SrIr2Zn (R-3m)

SrIr2Zn was built from SrRh2Zn (R-3m) by replacing Rh by Ir.

Method
Our DFT code relaxed the cell in r2SCAN, with our DFT code's soft PAW datasets, plane waves to 500 eV, Gaussian smearing of 0.1 eV. A copy was also relaxed with PBEsol (our DFT code).

Computing times, on virtual CPUs of a shared AMD EPYC server
Method | k-points | One run
r2SCAN (our DFT code) | 10×10×10 | 46 s on 1 CPU
PBEsol (our DFT code) | 10×10×10 | 24 s on 1 CPU
r2SCAN+D3(BJ)-ATM (our DFT code) | 10×10×10 | 27 s on 1 CPU
HSE03+SOC (our DFT code) | 8×8×8 | 62 s on 16 CPUs
One run is the wall time to compute the 4-atom cell from scratch, at fixed geometry with those k-points, plus any analysis of its bands, orbitals and charges, which differs between methods.

The plasma energy is the unscreened one, from the bands' slopes on the Fermi surface, which was sampled on a fine grid of its own, and not on the k-mesh. It is not the plasmon's energy, which is shifted by transitions between bands. Among metals that have been measured, Drude fits to optical data mostly come within 10% of such values for simple and noble metals. They are up to about 40% lower for transition metals and their compounds, and lower still for strongly correlated ones. The mean over directions is a root mean square, and can be far from the value in any one direction: here the values in the basal plane and along c differ by a factor of up to 3.0. Spin-orbit coupling can matter with Ir: in tests on metals with 5d elements, it lowered the plasma energy by 5% typically and 17% at most. The resistivity is only the part that phonons cause in a perfect, ordered crystal, by the Boltzmann equation with harmonic phonons and no thermal expansion. In tests, half of 74 compounds measured 1.1 to 2 times r2SCAN's value, or 1.2 to 2.1 times PBEsol's, in part from their defects. A quarter measured more, carbides often several times as much, and a few about a third less than was computed. Spin-orbit coupling is left out, and can matter with Ir: in tests with Ta, W, Re, Ir and Pt, leaving it out put the resistivity 4 to 36% low. The mean over directions is the inverse of the mean conductivity, and is near a polycrystal's value.

Structure
The crystal is trigonal (R-3m). Its primitive cell in fractional coordinates:
a, b, c = 4.414, 4.414, 5.971 Å; α, β, γ = 90°, 111.69°, 120°
Zn 0 0.5 0.5
Sr 0 0 0
Ir 0.3557 0.1779 0.5336
Ir 0.6443 0.8221 0.4664

Stability
At 0 K, r2SCAN finds no imaginary vibration in a supercell of 256 atoms, though the machine-learned potential SevenNet-l3i5 finds a vibration that is very soft or unstable.

Properties
Formation energy (eV/atom): r2SCAN gives −0.311, PBEsol gives −0.170
Volume per atom (Å³): r2SCAN gives 22.78, PBEsol gives 22.41
Resistivity from phonons at 300 K (mean over directions), in μΩ cm: r2SCAN gives 66.4, PBEsol gives 64.1
Drude plasma energy (mean over directions), in eV: r2SCAN gives 2.61, PBEsol gives 2.51

It has no band gap in r2SCAN, and the states at the Fermi level are mainly Ir d. It has none in HSE03+SOC either. In VASP, PBEsol gives a Drude plasma energy (mean over directions) of 2.43 eV (while in our DFT code it gives 2.51 eV).